Relaxed structures: Sr2Ag2PSb

Biaxial strain was applied to Sr2Ag2PSb in the (10-10) plane. Positive strain is tensile. The atoms and the rest of the lattice relaxed, so that the only stress is the imposed one.

Sr2Ag2PSb (P-6m2), relaxed in PBEsol (our DFT code):
{"group": "P-6m2", "cell": {"a": 4.562, "c": 8.355}, "sites": [["Ag", "1c", "1/3", "2/3", 0], ["Ag", "1f", "2/3", "1/3", 0.5], ["P", "1e", "2/3", "1/3", 0], ["Sb", "1d", "1/3", "2/3", 0.5], ["Sr", "2g", 0, 0, 0.2371]]}

Sr2Ag2PSb (P-6m2), relaxed in HSE06 (our DFT code):
{"group": "P-6m2", "cell": {"a": 4.624, "c": 8.482}, "sites": [["Ag", "1c", "1/3", "2/3", 0], ["Ag", "1f", "2/3", "1/3", 0.5], ["P", "1e", "2/3", "1/3", 0], ["Sb", "1d", "1/3", "2/3", 0.5], ["Sr", "2g", 0, 0, 0.2379]]}

Sr2Ag2PSb (P-6m2), relaxed in HSE12s+SOC (our DFT code):
{"group": "P-6m2", "cell": {"a": 4.629, "c": 8.472}, "sites": [["Ag", "1c", "1/3", "2/3", 0], ["Ag", "1f", "2/3", "1/3", 0.5], ["P", "1e", "2/3", "1/3", 0], ["Sb", "1d", "1/3", "2/3", 0.5], ["Sr", "2g", 0, 0, 0.2378]]}

Sr2Ag2PSb (P-6m2), +1.5% biaxial strain in the (10-10) plane, relaxed in PBEsol (our DFT code):
{"group": "Amm2", "cell": {"a": 8.48, "b": 4.63, "c": 7.826}, "sites": [["Ag", "2a", 0, 0, 0.6657], ["Ag", "2b", 0.5, 0, 0.3315], ["P", "2a", 0, 0, 0.3318], ["Sb", "2b", 0.5, 0, 0.6683], ["Sr", "4c", 0.237, 0, 0.0013]]}

Sr2Ag2PSb (P-6m2), +1.5% biaxial strain in the (10-10) plane, relaxed in r2SCAN (VASP):
{"group": "Amm2", "cell": {"a": 8.625, "b": 4.682, "c": 7.919}, "sites": [["Ag", "2a", 0, 0, 0.6654], ["Ag", "2b", 0.5, 0, 0.3318], ["P", "2a", 0, 0, 0.3317], ["Sb", "2b", 0.5, 0, 0.6684], ["Sr", "4c", 0.2375, 0, 0.0013]]}

Sr2Ag2PSb (P-6m2), +1.5% biaxial strain in the (10-10) plane, relaxed in HSE06 (our DFT code):
{"group": "Amm2", "cell": {"a": 8.609, "b": 4.693, "c": 7.941}, "sites": [["Ag", "2a", 0, 0, 0.665], ["Ag", "2b", 0.5, 0, 0.3323], ["P", "2a", 0, 0, 0.3311], ["Sb", "2b", 0.5, 0, 0.6688], ["Sr", "4c", 0.2379, 0, 0.0014]]}

Sr2Ag2PSb (P-6m2), +1.5% biaxial strain in the (10-10) plane, relaxed in HSE12s+SOC (our DFT code):
{"group": "Amm2", "cell": {"a": 8.598, "b": 4.699, "c": 7.951}, "sites": [["Ag", "2a", 0, 0, 0.665], ["Ag", "2b", 0.5, 0, 0.3324], ["P", "2a", 0, 0, 0.331], ["Sb", "2b", 0.5, 0, 0.6689], ["Sr", "4c", 0.2377, 0, 0.0014]]}

Sr2Ag2PSb (P-6m2), +3% biaxial strain in the (10-10) plane, relaxed in PBEsol (our DFT code):
{"group": "Amm2", "cell": {"a": 8.605, "b": 4.698, "c": 7.756}, "sites": [["Ag", "2a", 0, 0, 0.6647], ["Ag", "2b", 0.5, 0, 0.3298], ["P", "2a", 0, 0, 0.3301], ["Sb", "2b", 0.5, 0, 0.6701], ["Sr", "4c", 0.2368, 0, 0.0026]]}

Sr2Ag2PSb (P-6m2), +3% biaxial strain in the (10-10) plane, relaxed in r2SCAN (VASP):
{"group": "Amm2", "cell": {"a": 8.752, "b": 4.751, "c": 7.853}, "sites": [["Ag", "2a", 0, 0, 0.6641], ["Ag", "2b", 0.5, 0, 0.3304], ["P", "2a", 0, 0, 0.3299], ["Sb", "2b", 0.5, 0, 0.6703], ["Sr", "4c", 0.2373, 0, 0.0027]]}

Sr2Ag2PSb (P-6m2), +3% biaxial strain in the (10-10) plane, relaxed in HSE06 (our DFT code):
{"group": "Amm2", "cell": {"a": 8.736, "b": 4.763, "c": 7.877}, "sites": [["Ag", "2a", 0, 0, 0.6632], ["Ag", "2b", 0.5, 0, 0.3315], ["P", "2a", 0, 0, 0.3287], ["Sb", "2b", 0.5, 0, 0.6711], ["Sr", "4c", 0.2377, 0, 0.0028]]}

Sr2Ag2PSb (P-6m2), +3% biaxial strain in the (10-10) plane, relaxed in HSE12s+SOC (our DFT code):
{"group": "Amm2", "cell": {"a": 8.726, "b": 4.768, "c": 7.887}, "sites": [["Ag", "2a", 0, 0, 0.6631], ["Ag", "2b", 0.5, 0, 0.3317], ["P", "2a", 0, 0, 0.3284], ["Sb", "2b", 0.5, 0, 0.6713], ["Sr", "4c", 0.2376, 0, 0.0028]]}

Sr2Ag2PSb (P-6m2), +4.5% biaxial strain in the (10-10) plane, relaxed in PBEsol (our DFT code):
{"group": "Amm2", "cell": {"a": 8.731, "b": 4.767, "c": 7.69}, "sites": [["Ag", "2a", 0, 0, 0.6636], ["Ag", "2b", 0.5, 0, 0.3283], ["P", "2a", 0, 0, 0.3283], ["Sb", "2b", 0.5, 0, 0.6721], ["Sr", "4c", 0.2365, 0, 0.0039]]}

Sr2Ag2PSb (P-6m2), +4.5% biaxial strain in the (10-10) plane, relaxed in r2SCAN (VASP):
{"group": "Amm2", "cell": {"a": 8.88, "b": 4.82, "c": 7.789}, "sites": [["Ag", "2a", 0, 0, 0.6709], ["Ag", "2b", 0.5, 0, 0.3373], ["P", "2b", 0.5, 0, 0.6721], ["Sb", "2a", 0, 0, 0.3276], ["Sr", "4c", 0.263, 0, 0.996]]}

Sr2Ag2PSb (P-6m2), +4.5% biaxial strain in the (10-10) plane, relaxed in HSE06 (our DFT code):
{"group": "Amm2", "cell": {"a": 8.864, "b": 4.832, "c": 7.817}, "sites": [["Ag", "2a", 0, 0, 0.6691], ["Ag", "2b", 0.5, 0, 0.3389], ["P", "2b", 0.5, 0, 0.6739], ["Sb", "2a", 0, 0, 0.3263], ["Sr", "4c", 0.2624, 0, 0.9959]]}

Sr2Ag2PSb (P-6m2), +4.5% biaxial strain in the (10-10) plane, relaxed in HSE12s+SOC (our DFT code):
{"group": "Amm2", "cell": {"a": 8.853, "b": 4.838, "c": 7.827}, "sites": [["Ag", "2a", 0, 0, 0.661], ["Ag", "2b", 0.5, 0, 0.3311], ["P", "2a", 0, 0, 0.3256], ["Sb", "2b", 0.5, 0, 0.6739], ["Sr", "4c", 0.2374, 0, 0.0042]]}

Sr2Ag2PSb (P-6m2), +4.5% biaxial strain in the (10-10) plane, other dimensions held, relaxed in PBEsol (our DFT code):
{"group": "Amm2", "cell": {"a": 8.731, "b": 4.767, "c": 7.901}, "sites": [["Ag", "2a", 0, 0, 0.6632], ["Ag", "2b", 0.5, 0, 0.331], ["P", "2a", 0, 0, 0.3299], ["Sb", "2b", 0.5, 0, 0.6705], ["Sr", "4c", 0.2369, 0, 0.0027]]}

Sr2Ag2PSb (P-6m2), +4.5% biaxial strain in the (10-10) plane, other dimensions held, relaxed in r2SCAN (VASP):
{"group": "Amm2", "cell": {"a": 8.88, "b": 4.82, "c": 7.989}, "sites": [["Ag", "2a", 0, 0, 0.6685], ["Ag", "2b", 0.5, 0, 0.3376], ["P", "2b", 0.5, 0, 0.6705], ["Sb", "2a", 0, 0, 0.3291], ["Sr", "4c", 0.2626, 0, 0.9972]]}

Sr2Ag2PSb (P-6m2), +4.5% biaxial strain in the (10-10) plane, other dimensions held, relaxed in HSE06 (our DFT code):
{"group": "Amm2", "cell": {"a": 8.864, "b": 4.832, "c": 8.009}, "sites": [["Ag", "2a", 0, 0, 0.6673], ["Ag", "2b", 0.5, 0, 0.3385], ["P", "2b", 0.5, 0, 0.672], ["Sb", "2a", 0, 0, 0.3282], ["Sr", "4c", 0.2622, 0, 0.997]]}

Sr2Ag2PSb (P-6m2), +4.5% biaxial strain in the (10-10) plane, other dimensions held, relaxed in HSE12s+SOC (our DFT code):
{"group": "Amm2", "cell": {"a": 8.853, "b": 4.838, "c": 8.019}, "sites": [["Ag", "2a", 0, 0, 0.6613], ["Ag", "2b", 0.5, 0, 0.333], ["P", "2a", 0, 0, 0.3275], ["Sb", "2b", 0.5, 0, 0.672], ["Sr", "4c", 0.2377, 0, 0.0031]]}
